Computed properties of CrPt3Te8 (C2/m)

The starting structure is a calculated one from the Alexandria database (agm006022374).

rev-vdW-DF2: plane-wave DFT (VASP), gave the structure
r2SCAN+rVV10: meta-GGA DFT (VASP), at the rev-vdW-DF2 geometry

Computing times, on virtual CPUs of a shared AMD EPYC server
Method | k-points | One run
rev-vdW-DF2 (VASP) | 6×6×5 | not given
r2SCAN+rVV10 (VASP) | 6×6×5 | not given
HSE12s (VASP) | 3×3×3 | not given
HSE06 (VASP) | 3×3×3 | not given
PBEsol+DMFT (w2dynamics) | 6×6×6 | 29 min on 8 CPUs
One run is the wall time to compute the 12-atom cell from scratch, at fixed geometry with those k-points, plus any analysis of its bands, orbitals and charges, which differs between methods. DMFT's k-points and times are for primitive cells, which can have fewer atoms, and one run covers its bands and all the iterations of its loop.

The density of states is a broadened average over interpolated bands, and can be 20% or more from the value at the Fermi level itself. The spins were started parallel, and another order may lie lower.

Method | Formation energy (eV/atom) | Spin moment per atom (μB) | Volume per atom (Å³) | Density of states within 0.4 eV of E_F (states/eV per atom)
rev-vdW-DF2 | −0.310 | 0.23 | 25.38 | 0.35
r2SCAN+rVV10 | n/a | 0.24 | n/a | 0.27

It has no band gap in rev-vdW-DF2, and the states at the Fermi level are mainly Te p and Pt d. Dynamical mean-field theory (PBEsol+DMFT in w2dynamics; U = 4.5 eV and J = 0.7 eV on Cr d; a static U of 2 eV on Te p) describes the paramagnet at 600 K. Such results depend on U and J, and some true Mott insulators stay metals. The paramagnet is a metal whose carriers scatter off the localised d electrons of Cr, so no mass enhancement is given. It has unscreened d moments of up to 3.3 μB.

The crystal is monoclinic (C2/m). Its primitive cell in extended XYZ format, in Å:
12
Lattice="5.3994 -4.0369 -0.0017 5.3994 4.0369 -0.0017 -5.3905 0 6.9873" pbc="T T T"
Cr 5.399 0 -0.002
Te -1.382 0 4.665
Te 6.79 0 2.319
Te 1.372 0 2.331
Te 4.037 0 4.653
Te 1.414 -2.006 5.829
Te 3.994 2.006 1.154
Te 3.994 -2.006 1.154
Te 1.414 2.006 5.829
Pt 0 0 0
Pt 0.004 2.018 3.493
Pt 0.004 -2.018 3.493